Relaxed structures: TaNb4N5

In TaNb4N5, every Ta atom was replaced by V or Mo. Each began in the structure of TaNb4N5, and the atoms and the lattice relaxed within its symmetry.

TaNb4N5 (P-6m2), relaxed in LDA (VASP):
{"group": "P-6m2", "cell": {"a": 2.918, "c": 14.223}, "sites": [["N", "1c", "1/3", "2/3", 0], ["N", "2h", "1/3", "2/3", 0.1999], ["N", "2h", "1/3", "2/3", 0.4003], ["Nb", "2i", "2/3", "1/3", 0.0999], ["Nb", "2i", "2/3", "1/3", 0.2997], ["Ta", "1f", "2/3", "1/3", 0.5]]}

TaNb4N5 (P-6m2), relaxed in mBEEF (VASP):
{"group": "P-6m2", "cell": {"a": 2.935, "c": 14.302}, "sites": [["N", "1c", "1/3", "2/3", 0], ["N", "2h", "1/3", "2/3", 0.2001], ["N", "2h", "1/3", "2/3", 0.4009], ["Nb", "2i", "2/3", "1/3", 0.1], ["Nb", "2i", "2/3", "1/3", 0.3], ["Ta", "1f", "2/3", "1/3", 0.5]]}

TaNb4N5 (P-6m2), relaxed in HISS (our DFT code):
{"group": "P-6m2", "cell": {"a": 2.925, "c": 14.276}, "sites": [["N", "1c", "1/3", "2/3", 0], ["N", "2h", "1/3", "2/3", 0.1999], ["N", "2h", "1/3", "2/3", 0.4003], ["Nb", "2i", "2/3", "1/3", 0.0999], ["Nb", "2i", "2/3", "1/3", 0.2997], ["Ta", "1f", "2/3", "1/3", 0.5]]}

TaNb4N5 (P-6m2), relaxed in HSE06 (our DFT code):
{"group": "P-6m2", "cell": {"a": 2.933, "c": 14.31}, "sites": [["N", "1c", "1/3", "2/3", 0], ["N", "2h", "1/3", "2/3", 0.1999], ["N", "2h", "1/3", "2/3", 0.4002], ["Nb", "2i", "2/3", "1/3", 0.0999], ["Nb", "2i", "2/3", "1/3", 0.2997], ["Ta", "1f", "2/3", "1/3", 0.5]]}

TaNb4N5 (P-6m2), relaxed in WC (SIESTA):
{"group": "P-6m2", "cell": {"a": 2.94, "c": 14.342}, "sites": [["N", "1c", "1/3", "2/3", 0], ["N", "2h", "1/3", "2/3", 0.2], ["N", "2h", "1/3", "2/3", 0.4009], ["Nb", "2i", "2/3", "1/3", 0.1], ["Nb", "2i", "2/3", "1/3", 0.2999], ["Ta", "1f", "2/3", "1/3", 0.5]]}

VNb4N5 (P-6m2), relaxed in LDA (VASP):
{"group": "P-6m2", "cell": {"a": 2.884, "c": 13.968}, "sites": [["N", "1c", "1/3", "2/3", 0], ["N", "2h", "1/3", "2/3", 0.204], ["N", "2h", "1/3", "2/3", 0.4087], ["Nb", "2i", "2/3", "1/3", 0.1021], ["Nb", "2i", "2/3", "1/3", 0.3066], ["V", "1f", "2/3", "1/3", 0.5]]}

VNb4N5 (P-6m2), relaxed in mBEEF (VASP):
{"group": "P-6m2", "cell": {"a": 2.906, "c": 14.07}, "sites": [["N", "1c", "1/3", "2/3", 0], ["N", "2h", "1/3", "2/3", 0.2037], ["N", "2h", "1/3", "2/3", 0.4074], ["Nb", "2i", "2/3", "1/3", 0.102], ["Nb", "2i", "2/3", "1/3", 0.3061], ["V", "1f", "2/3", "1/3", 0.5]]}

VNb4N5 (P-6m2), relaxed in HISS (our DFT code):
{"group": "P-6m2", "cell": {"a": 2.891, "c": 14.005}, "sites": [["N", "1c", "1/3", "2/3", 0], ["N", "2h", "1/3", "2/3", 0.2043], ["N", "2h", "1/3", "2/3", 0.4091], ["Nb", "2i", "2/3", "1/3", 0.1022], ["Nb", "2i", "2/3", "1/3", 0.3068], ["V", "1f", "2/3", "1/3", 0.5]]}

VNb4N5 (P-6m2), relaxed in WC (SIESTA):
{"group": "P-6m2", "cell": {"a": 2.909, "c": 14.103}, "sites": [["N", "1c", "1/3", "2/3", 0], ["N", "2h", "1/3", "2/3", 0.2039], ["N", "2h", "1/3", "2/3", 0.4084], ["Nb", "2i", "2/3", "1/3", 0.1021], ["Nb", "2i", "2/3", "1/3", 0.3064], ["V", "1f", "2/3", "1/3", 0.5]]}

MoNb4N5 (P-6m2), relaxed in LDA (VASP):
{"group": "P-6m2", "cell": {"a": 2.909, "c": 14.118}, "sites": [["Mo", "1f", "2/3", "1/3", 0.5], ["N", "1c", "1/3", "2/3", 0], ["N", "2h", "1/3", "2/3", 0.2019], ["N", "2h", "1/3", "2/3", 0.4032], ["Nb", "2i", "2/3", "1/3", 0.1008], ["Nb", "2i", "2/3", "1/3", 0.3023]]}

MoNb4N5 (P-6m2), relaxed in r2SCAN (our DFT code):
{"group": "P-6m2", "cell": {"a": 2.942, "c": 14.282}, "sites": [["Mo", "1f", "2/3", "1/3", 0.5], ["N", "1c", "1/3", "2/3", 0], ["N", "2h", "1/3", "2/3", 0.2021], ["N", "2h", "1/3", "2/3", 0.4036], ["Nb", "2i", "2/3", "1/3", 0.1008], ["Nb", "2i", "2/3", "1/3", 0.3024]]}

MoNb4N5 (P-6m2), relaxed in mBEEF (VASP):
{"group": "P-6m2", "cell": {"a": 2.93, "c": 14.192}, "sites": [["Mo", "1f", "2/3", "1/3", 0.5], ["N", "1c", "1/3", "2/3", 0], ["N", "2h", "1/3", "2/3", 0.2021], ["N", "2h", "1/3", "2/3", 0.4034], ["Nb", "2i", "2/3", "1/3", 0.1008], ["Nb", "2i", "2/3", "1/3", 0.3023]]}

MoNb4N5 (P-6m2), relaxed in HISS (our DFT code):
{"group": "P-6m2", "cell": {"a": 2.916, "c": 14.142}, "sites": [["Mo", "1f", "2/3", "1/3", 0.5], ["N", "1c", "1/3", "2/3", 0], ["N", "2h", "1/3", "2/3", 0.2023], ["N", "2h", "1/3", "2/3", 0.404], ["Nb", "2i", "2/3", "1/3", 0.1009], ["Nb", "2i", "2/3", "1/3", 0.3026]]}

MoNb4N5 (P-6m2), relaxed in HSE06 (our DFT code):
{"group": "P-6m2", "cell": {"a": 2.924, "c": 14.178}, "sites": [["Mo", "1f", "2/3", "1/3", 0.5], ["N", "1c", "1/3", "2/3", 0], ["N", "2h", "1/3", "2/3", 0.2022], ["N", "2h", "1/3", "2/3", 0.4038], ["Nb", "2i", "2/3", "1/3", 0.1009], ["Nb", "2i", "2/3", "1/3", 0.3025]]}

MoNb4N5 (P-6m2), relaxed in WC (SIESTA):
{"group": "P-6m2", "cell": {"a": 2.932, "c": 14.248}, "sites": [["Mo", "1f", "2/3", "1/3", 0.5], ["N", "1c", "1/3", "2/3", 0], ["N", "2h", "1/3", "2/3", 0.2019], ["N", "2h", "1/3", "2/3", 0.4032], ["Nb", "2i", "2/3", "1/3", 0.1008], ["Nb", "2i", "2/3", "1/3", 0.3022]]}
